Relaxed structures: SnWMoS6

Sheets with different numbers of layers were taken from layered SnWMoS6, stacked as in the bulk. Each sheet stands free in vacuum, and its atoms and in-plane lattice relaxed.

SnWMoS6 (Cm), relaxed in HSE06+D3 (VASP):
{"group": "Cm", "cell": {"a": 16.031, "b": 3.267, "c": 7.235, "beta": 110.55}, "sites": [["Mo", "2a", 0.3223, 0, 0.6479], ["S", "2a", 0.0719, 0, 0.3811], ["S", "2a", 0.1735, 0, 0.1018], ["S", "2a", 0.2235, 0.5, 0.7007], ["S", "2a", 0.3343, 0.5, 0.4152], ["S", "2a", 0.3764, 0, 0.012], ["S", "2a", 0.4854, 0, 0.7296], ["Sn", "2a", 0.494, 0.5, 0.9996], ["W", "2a", 0.1812, 0.5, 0.3555]]}

SnWMoS6 (Cm), relaxed in rVV10 (our DFT code):
{"group": "Cm", "cell": {"a": 16.07, "b": 3.348, "c": 7.182, "beta": 107.53}, "sites": [["Mo", "2a", 0.3236, 0, 0.6502], ["S", "2a", 0.0727, 0, 0.392], ["S", "2a", 0.1774, 0, 0.099], ["S", "2a", 0.2216, 0.5, 0.705], ["S", "2a", 0.3363, 0.5, 0.4091], ["S", "2a", 0.3707, 0, 0.0131], ["S", "2a", 0.4846, 0, 0.7183], ["Sn", "2a", 0.4935, 0.5, 0.0017], ["W", "2a", 0.1822, 0.5, 0.355]]}

A sheet of SnWMoS6 (Cm), 1 layer, relaxed in HSE06+D3 (VASP):
9
Lattice="3.2696 0 0 -1.6348 8.714 0 0 0 16.2648" pbc="T T F"
S 1.635 4.861 6.54
S 0 2.126 6.613
S 0 7.541 6.557
W 1.635 3.131 8.121
Mo 0 5.631 8.121
Sn 1.635 8.653 8.121
S 0 2.126 9.628
S 1.635 4.861 9.701
S 0 7.541 9.684

A sheet of SnWMoS6 (Cm), 1 layer, relaxed in rVV10 (our DFT code):
9
Lattice="3.3445 0 0 -1.6723 8.9966 0 0 0 16.2648" pbc="T T F"
S 1.672 5.015 6.519
S 0 7.735 6.526
S 0 2.233 6.582
W 1.672 3.238 8.121
Mo 0 5.835 8.121
Sn 1.672 8.939 8.121
S 0 2.233 9.659
S 1.672 5.015 9.722
S 0 7.735 9.715

A sheet of SnWMoS6 (Cm), 1 layer, relaxed in r2SCAN+D3(BJ) (our DFT code):
9
Lattice="3.2948 0 0 -1.6474 8.772 0 0 0 16.2648" pbc="T T F"
S 1.647 4.89 6.535
S 0 7.594 6.548
S 0 2.138 6.605
W 1.647 3.144 8.121
Mo 0 5.674 8.121
Sn 1.647 8.716 8.121
S 0 2.138 9.637
S 1.647 4.89 9.707
S 0 7.594 9.693

A sheet of SnWMoS6 (Cm), 2 layers, relaxed in HSE06+D3 (VASP):
18
Lattice="3.2666 0 0 -1.6333 8.7947 0 0 0 22.3624" pbc="T T F"
S 0 7.301 6.092
S 1.633 4.606 6.504
S 0 2.011 6.792
Sn 1.633 8.436 7.57
Mo 0 5.598 7.947
W 1.633 3.092 8.316
S 0 7.743 9.283
S 1.633 5.025 9.614
S 0 2.217 9.808
S 0 6.099 12.535
S 0 0.115 12.716
S 1.633 2.847 13.062
W 1.633 6.979 14.022
Mo 1.633 0.694 14.384
Sn 0 3.531 14.775
S 0 5.901 15.55
S 1.633 8.497 15.828
S 1.633 2.388 16.248

A sheet of SnWMoS6 (Cm), 2 layers, relaxed in rVV10 (our DFT code):
18
Lattice="3.3443 0 0 -1.6721 9.0797 0 0 0 22.3624" pbc="T T F"
S 0 7.506 6.284
S 1.672 4.79 6.594
S 0 2.123 6.8
Sn 1.672 8.777 7.766
Mo 0 5.764 8.098
W 1.672 3.17 8.375
S 0 7.857 9.493
S 1.672 5.093 9.773
S 0 2.22 9.865
S 0 0.068 12.549
S 0 6.273 12.485
S 1.672 2.858 12.856
W 1.672 7.232 13.961
Mo 1.672 0.753 14.225
Sn 0 3.759 14.589
S 0 6.193 15.545
S 1.672 8.859 15.73
S 1.672 2.478 16.06

A sheet of SnWMoS6 (Cm), 2 layers, relaxed in r2SCAN+D3(BJ) (our DFT code):
18
Lattice="3.2932 0 0 -1.6466 8.8468 0 0 0 22.3624" pbc="T T F"
S 0 7.351 6.168
S 1.647 4.635 6.572
S 0 2.01 6.853
Sn 1.647 8.483 7.657
Mo 0 5.628 8.027
W 1.647 3.097 8.384
S 0 7.789 9.383
S 1.647 5.038 9.699
S 0 2.22 9.881
S 0 6.128 12.472
S 0 0.102 12.625
S 1.647 2.876 12.962
W 1.647 7.018 13.958
Mo 1.647 0.707 14.297
Sn 0 3.565 14.687
S 0 5.94 15.497
S 1.647 8.566 15.756
S 1.647 2.419 16.167
